Monoclinic Cu8In6Sn6Bi3Sb from first principles

Cu8In6Sn6Bi3Sb was derived from Au4In3Sn3Sb2 (R3m; itself made from AuIn2 by substitution) by replacing Au by Cu, then replacing 75% of the Sb by Bi in an ordered pattern.

We optimised the atoms and lattice with plane-wave r2SCAN, keeping the symmetry. For comparison we relaxed it with PBEsol.

Computing times, on virtual CPUs of a shared AMD EPYC server
Method | k-points | One run
r2SCAN | 10×6×3 | 5.4 min on 12 CPUs
PBEsol | 10×6×3 | 3.9 min on 6 CPUs
HSE06 | 10×6×3 | 6.9 min on 16 CPUs
One run is the wall time to compute the 24-atom cell from scratch, at fixed geometry with those k-points, plus any analysis of its bands, orbitals and charges, which differs between methods.

The density of states is a broadened average over interpolated bands, and can be 20% or more from the value at the Fermi level itself. The k-mesh alone changes the proportions of a cell here by 0.8%, so axial ratios and single lattice constants are uncertain by about that much. The k-mesh alone can make changes of about 3% in the density of states, so its trend here is hardly resolved.

The crystal is monoclinic (Pm). Its primitive cell in POSCAR format:
Cu8In6Sn6Bi3Sb
1.0
-2.2437 3.8862 0
6.7423 3.8927 -0.0094
-2.2289 -1.2869 -15.4422
In Sn Bi Sb Cu
6 6 3 1 8
Direct
0.5 0.9362 0.3116
0 0.4377 0.3127
0.5 0.0605 0.6796
0 0.5573 0.6775
0 0.19 0.5687
0.5 0.6873 0.5652
0 0.066 0.1965
0.5 0.5632 0.1925
0 0.6899 0.0683
0.5 0.193 0.0728
0 0.9297 0.7959
0.5 0.4346 0.7995
0 0.8125 0.4358
0 0.3084 0.9347
0.5 0.8157 0.934
0.5 0.3117 0.4354
0 0.0081 0.0191
0.5 0.5043 0.0114
0 0.7473 0.2464
0.5 0.2518 0.2544
0.5 0.0109 0.5013
0 0.4897 0.4978
0 0.2489 0.7467
0.5 0.7452 0.7419

Method | Formation energy (eV/atom) | Volume per atom (Å³) | Density of states within 0.4 eV of E_F (states/eV per atom)
r2SCAN | 0.052 | 22.48 | 0.36
PBEsol | 0.020 | 22.03 | 0.38

It has no band gap in r2SCAN. It has none in HSE06 either.

In r2SCAN it is unstable against its elements.